Relaxed structures: Zn5SeTe4

Films of Zn5SeTe4 with (11-20) faces were cut to different thicknesses. Each has the bulk's composition, and bare surfaces. Indices refer to the conventional cell of the ordered crystal (R3m). On the cubic axes of the simpler crystal in which Se and Te aren't told apart, (11-20) is of the type {110}. The in-plane lattice was held at the bulk's, and all atoms relaxed.

The (11-20) surface of Zn5SeTe4 (R3m), 4.2 Å film, relaxed in r2SCAN:
20
Lattice="17.5573 0.0003 0 -1.0361 7.314 0 0 0 15.1167" pbc="T T F"
Te 11.17 0.42 6.243
Te 4.01 2.102 6.223
Te 14.302 3.418 6.223
Te -0.141 6.418 6.224
Se 7.059 4.925 6.545
Zn 1.722 1.363 7.213
Zn 12.008 2.684 7.2
Zn 15.127 5.678 7.21
Zn 4.866 4.301 7.299
Zn 7.834 7.091 7.251
Zn 5.384 0.644 7.818
Zn 15.645 2.021 7.907
Zn 8.352 3.434 7.865
Zn 1.204 5.02 7.904
Zn 11.49 6.341 7.916
Se 7.577 1.268 8.572
Te 0.377 2.761 8.892
Te 10.652 4.077 8.873
Te 3.491 5.759 8.894
Te 13.784 7.075 8.893

The (11-20) surface of Zn5SeTe4 (R3m), 4.2 Å film, relaxed in PBEsol:
20
Lattice="17.4255 0 0 -1.0285 7.26 0 0 0 15.1167" pbc="T T F"
Te 11.085 0.42 6.238
Te 3.981 2.081 6.219
Te 14.195 3.392 6.219
Te -0.14 6.371 6.219
Se 7.009 4.886 6.521
Zn 1.709 1.352 7.22
Zn 11.917 2.668 7.207
Zn 15.013 5.636 7.216
Zn 4.831 4.268 7.298
Zn 7.771 7.04 7.255
Zn 5.345 0.638 7.818
Zn 15.527 2.006 7.901
Zn 8.285 3.41 7.862
Zn 1.195 4.982 7.897
Zn 11.402 6.298 7.91
Se 7.523 1.256 8.596
Te 0.375 2.741 8.897
Te 10.571 4.05 8.878
Te 3.467 5.711 8.898
Te 13.681 7.022 8.898

The (11-20) surface of Zn5SeTe4 (R3m), 6.4 Å film, relaxed in r2SCAN:
30
Lattice="17.5573 0.0003 0 -1.0361 7.314 0 0 0 17.2334" pbc="T T F"
Te 11.222 0.327 6.289
Te 4.239 1.869 6.282
Te 14.435 3.271 6.273
Te 0.009 6.242 6.273
Se 7.192 4.831 6.532
Zn 1.798 1.311 6.921
Zn 12.002 2.702 6.914
Zn 15.134 5.669 6.917
Zn 4.922 4.248 6.968
Zn 7.778 7.105 7.063
Zn 5.137 0.961 8.617
Se 7.619 1.249 8.617
Zn 15.312 2.378 8.617
Te 0.416 2.714 8.617
Zn 8.014 3.79 8.617
Te 10.654 4.119 8.617
Zn 0.87 5.342 8.617
Te 3.523 5.674 8.617
Zn 11.103 6.747 8.617
Te 13.763 7.075 8.617
Zn 7.778 7.105 10.17
Zn 1.798 1.311 10.313
Zn 12.002 2.702 10.32
Zn 4.922 4.248 10.266
Zn 15.134 5.669 10.316
Se 7.192 4.831 10.701
Te 11.222 0.327 10.944
Te 4.239 1.869 10.952
Te 14.435 3.271 10.96
Te 0.009 6.242 10.961

The (11-20) surface of Zn5SeTe4 (R3m), 6.4 Å film, relaxed in PBEsol:
30
Lattice="17.4255 0 0 -1.0285 7.26 0 0 0 17.2334" pbc="T T F"
Te 11.145 0.318 6.297
Te 4.211 1.846 6.29
Te 14.335 3.24 6.281
Te 0.014 6.189 6.281
Se 7.148 4.788 6.53
Zn 1.784 1.299 6.945
Zn 11.915 2.68 6.937
Zn 15.021 5.625 6.941
Zn 4.887 4.213 6.991
Zn 7.723 7.051 7.086
Zn 5.089 0.962 8.617
Se 7.554 1.251 8.617
Zn 15.189 2.371 8.617
Te 0.403 2.704 8.617
Zn 7.944 3.768 8.617
Te 10.567 4.099 8.617
Zn 0.855 5.313 8.617
Te 3.487 5.64 8.617
Zn 11.012 6.707 8.617
Te 13.65 7.033 8.617
Zn 7.723 7.051 10.148
Zn 4.887 4.213 10.242
Zn 1.784 1.299 10.289
Zn 11.915 2.68 10.297
Zn 15.021 5.625 10.292
Se 7.148 4.788 10.704
Te 11.145 0.318 10.937
Te 4.211 1.846 10.943
Te 14.335 3.24 10.952
Te 0.014 6.189 10.953

The (11-20) surface of Zn5SeTe4 (R3m), 8.5 Å film, relaxed in r2SCAN:
40
Lattice="17.5573 0.0003 0 -1.0361 7.314 0 0 0 19.3501" pbc="T T F"
Te 11.206 0.326 6.229
Te 4.238 1.88 6.205
Te 14.411 3.273 6.196
Te 0.031 6.234 6.2
Se 7.208 4.823 6.585
Zn 1.84 1.266 6.974
Zn 12.022 2.656 6.981
Zn 15.195 5.616 6.965
Zn 4.955 4.199 7.064
Zn 7.831 7.075 7.191
Zn 5.192 0.897 8.446
Zn 15.372 2.302 8.434
Zn 11.207 6.662 8.429
Zn 0.954 5.267 8.456
Te 0.446 2.669 8.647
Zn 8.059 3.718 8.578
Se 7.645 1.208 8.697
Te 10.692 4.071 8.686
Te 3.579 5.636 8.694
Te 13.833 7.02 8.657
Te 11.21 0.414 10.664
Te 4.097 1.979 10.656
Te 14.351 3.363 10.693
Se 7.127 4.865 10.653
Te -0.072 6.326 10.703
Zn 8.577 0.061 10.772
Zn 1.472 1.61 10.894
Zn 11.725 3.005 10.921
Zn 4.674 4.554 10.905
Zn 14.854 5.959 10.916
Zn 8.349 3.418 12.16
Zn 5.473 0.542 12.287
Zn 15.713 1.959 12.385
Zn 1.322 4.923 12.376
Zn 11.504 6.313 12.369
Se 7.726 1.166 12.765
Te 0.549 2.577 13.15
Te 10.688 3.983 13.121
Te 3.72 5.537 13.145
Te 13.893 6.93 13.154

The (11-20) surface of Zn5SeTe4 (R3m), 8.5 Å film, relaxed in PBEsol:
40
Lattice="17.4255 0 0 -1.0285 7.26 0 0 0 19.3501" pbc="T T F"
Te 11.127 0.319 6.242
Te 4.207 1.86 6.218
Te 14.306 3.244 6.209
Te 0.035 6.183 6.213
Se 7.163 4.782 6.59
Zn 1.827 1.253 7.005
Zn 11.934 2.634 7.012
Zn 15.084 5.57 6.996
Zn 4.92 4.163 7.094
Zn 7.777 7.021 7.219
Zn 5.147 0.892 8.45
Zn 15.253 2.29 8.44
Zn 11.123 6.618 8.434
Zn 0.943 5.232 8.462
Zn 7.994 3.694 8.588
Se 7.582 1.205 8.71
Te 0.438 2.653 8.664
Te 10.61 4.047 8.704
Te 3.546 5.597 8.711
Te 13.727 6.973 8.673
Te 11.124 0.417 10.646
Te 4.061 1.967 10.639
Se 7.068 4.835 10.64
Te 14.242 3.343 10.677
Te -0.077 6.283 10.686
Zn 8.508 0.064 10.763
Zn 1.457 1.602 10.888
Zn 11.637 2.988 10.916
Zn 4.632 4.522 10.9
Zn 14.739 5.92 10.911
Zn 8.291 3.391 12.131
Zn 5.434 0.533 12.256
Zn 1.312 4.883 12.345
Zn 11.42 6.264 12.338
Zn 15.598 1.94 12.354
Se 7.677 1.152 12.761
Te 0.549 2.553 13.137
Te 10.613 3.949 13.108
Te 3.693 5.49 13.132
Te 13.792 6.874 13.141
